Computed properties of Sc5Ge4 (C2/m)

The starting structure is a calculated one from the Alexandria database (agm003291962).

How was it computed?
The geometry is from r2SCAN (our DFT code, 500 eV cutoff) under symmetry constraints. Values from the hybrid HSE06 (our DFT code), PBEsol (our DFT code) and the machine-learned potential SevenNet-0 follow a separate relaxation.

Computing times, on virtual CPUs of a shared Intel Xeon server
Method | k-points | One run
r2SCAN (our DFT code) | 9×9×4 | 2.3 min on 1 CPU
r2SCAN (VASP) | 9×9×4 | not given
PBEsol (our DFT code) | 9×9×4 | 71 s on 1 CPU
r2SCAN+SOC (our DFT code) | 9×9×4 | 3.9 min on 4 CPUs
HSE06 (our DFT code) | 9×9×4 | 1.7 min on 8 CPUs
SevenNet-0 | n/a | under 1 s on 1 CPU
One run is the wall time to compute the 9-atom cell from scratch, at fixed geometry with those k-points, plus any analysis of its bands, orbitals and charges, which differs between methods.

HSE06 tends to make a metal's bands too wide and its moments too large, so a GGA is often nearer to measurement. The density of states is a broadened average over interpolated bands, and can be 20% or more from the value at the Fermi level itself.

Where are the atoms?
data_Sc5Ge4
_symmetry_space_group_name_H-M 'C2/m'
_symmetry_Int_Tables_number 12
_cell_length_a 10.117
_cell_length_b 4.082
_cell_length_c 9.286
_cell_angle_alpha 90
_cell_angle_beta 112.79
_cell_angle_gamma 90
loop_
_atom_site_label
_atom_site_fract_x
_atom_site_fract_y
_atom_site_fract_z
Sc1 0 0 0
Sc2 0.0935 0 0.3893
Sc3 0.7554 0 0.1683
Ge1 0.3647 0 0.3898
Ge2 0.4536 0 0.1619

What is known of its stability?
At 0 K, PBEsol finds no imaginary vibration at the zone centre.

What does the calculation predict?
Property | Method and value
Formation energy (eV/atom) | r2SCAN gives −0.854, HSE06 gives −0.847, PBEsol gives −0.846, SevenNet-0 gives −0.820
Volume per atom (Å³) | r2SCAN gives 19.64, HSE06 gives 19.64, PBEsol gives 19.10, SevenNet-0 gives 19.96
Bulk modulus (GPa) | PBEsol gives 92, SevenNet-0 gives 89
Density of states at E_F (states/eV per atom) | r2SCAN gives 0.62, HSE06 gives 0.51, PBEsol gives 0.66
Shear modulus (GPa) | PBEsol gives 59, SevenNet-0 gives 26
Debye temperature from elasticity (K) | PBEsol gives 424, SevenNet-0 gives 289
Highest phonon at Γ (cm⁻¹) | PBEsol gives 295, SevenNet-0 gives 229

It has no band gap in r2SCAN, and the states at the Fermi level are mainly Sc d. It has none in HSE06 either.